Relaxed structures: V5B2Si

Biaxial strain was applied to V5B2Si in the (100) plane. Positive strain is tensile. The atoms and the rest of the lattice relaxed, so that the only stress is the imposed one.

V5B2Si (I4/mcm), -1.6% biaxial strain in the (100) plane, relaxed in r2SCAN (VASP):
{"group": "Ibam", "cell": {"a": 5.666, "b": 5.801, "c": 10.536}, "sites": [["B", "8j", 0.1162, 0.3852, 0], ["Si", "4a", 0, 0, 0.25], ["V", "4c", 0, 0, 0], ["V", "16k", 0.1687, 0.3301, 0.362]]}

V5B2Si (I4/mcm), -1.6% biaxial strain in the (100) plane, relaxed in PBEsol (Quantum ESPRESSO):
{"group": "Ibam", "cell": {"a": 5.633, "b": 5.768, "c": 10.484}, "sites": [["B", "8j", 0.1168, 0.3847, 0], ["Si", "4a", 0, 0, 0.25], ["V", "4c", 0, 0, 0], ["V", "16k", 0.1685, 0.3302, 0.3622]]}

V5B2Si (I4/mcm), -0.8% biaxial strain in the (100) plane, relaxed in r2SCAN (VASP):
{"group": "Ibam", "cell": {"a": 5.712, "b": 5.779, "c": 10.621}, "sites": [["B", "8j", 0.1157, 0.385, 0], ["Si", "4a", 0, 0, 0.25], ["V", "4c", 0, 0, 0], ["V", "16k", 0.1691, 0.3303, 0.3623]]}

V5B2Si (I4/mcm), -0.8% biaxial strain in the (100) plane, relaxed in PBEsol (Quantum ESPRESSO):
{"group": "Ibam", "cell": {"a": 5.679, "b": 5.746, "c": 10.569}, "sites": [["B", "8j", 0.1163, 0.3845, 0], ["Si", "4a", 0, 0, 0.25], ["V", "4c", 0, 0, 0], ["V", "16k", 0.1691, 0.3303, 0.3626]]}

V5B2Si (I4/mcm), +0.8% biaxial strain in the (100) plane, relaxed in r2SCAN (VASP):
{"group": "Ibam", "cell": {"a": 5.738, "b": 5.804, "c": 10.793}, "sites": [["B", "8j", 0.1153, 0.3853, 0.5], ["Si", "4a", 0, 0, 0.25], ["V", "4c", 0, 0, 0], ["V", "16k", 0.1695, 0.3299, 0.1369]]}

V5B2Si (I4/mcm), +0.8% biaxial strain in the (100) plane, relaxed in PBEsol (Quantum ESPRESSO):
{"group": "Ibam", "cell": {"a": 5.704, "b": 5.771, "c": 10.739}, "sites": [["B", "8j", 0.1159, 0.3848, 0.5], ["Si", "4a", 0, 0, 0.25], ["V", "4c", 0, 0, 0], ["V", "16k", 0.1695, 0.33, 0.1366]]}

V5B2Si (I4/mcm), +1.6% biaxial strain in the (100) plane, relaxed in r2SCAN (VASP):
{"group": "Ibam", "cell": {"a": 5.719, "b": 5.85, "c": 10.878}, "sites": [["B", "8j", 0.1154, 0.3859, 0.5], ["Si", "4a", 0, 0, 0.25], ["V", "4c", 0, 0, 0], ["V", "16k", 0.1695, 0.3295, 0.1364]]}

V5B2Si (I4/mcm), +1.6% biaxial strain in the (100) plane, relaxed in PBEsol (Quantum ESPRESSO):
{"group": "Ibam", "cell": {"a": 5.685, "b": 5.816, "c": 10.825}, "sites": [["B", "8j", 0.116, 0.3854, 0.5], ["Si", "4a", 0, 0, 0.25], ["V", "4c", 0, 0, 0], ["V", "16k", 0.1694, 0.3295, 0.1362]]}

V5B2Si (I4/mcm), +1.6% biaxial strain in the (100) plane, other dimensions held, relaxed in r2SCAN (VASP):
{"group": "Ibam", "cell": {"a": 5.758, "b": 5.85, "c": 10.878}, "sites": [["B", "8j", 0.1152, 0.3858, 0.5], ["Si", "4a", 0, 0, 0.25], ["V", "4c", 0, 0, 0], ["V", "16k", 0.1697, 0.3295, 0.1364]]}

V5B2Si (I4/mcm), +1.6% biaxial strain in the (100) plane, other dimensions held, relaxed in PBEsol (Quantum ESPRESSO):
{"group": "Ibam", "cell": {"a": 5.725, "b": 5.816, "c": 10.825}, "sites": [["B", "8j", 0.1157, 0.3853, 0.5], ["Si", "4a", 0, 0, 0.25], ["V", "4c", 0, 0, 0], ["V", "16k", 0.1697, 0.3296, 0.1361]]}
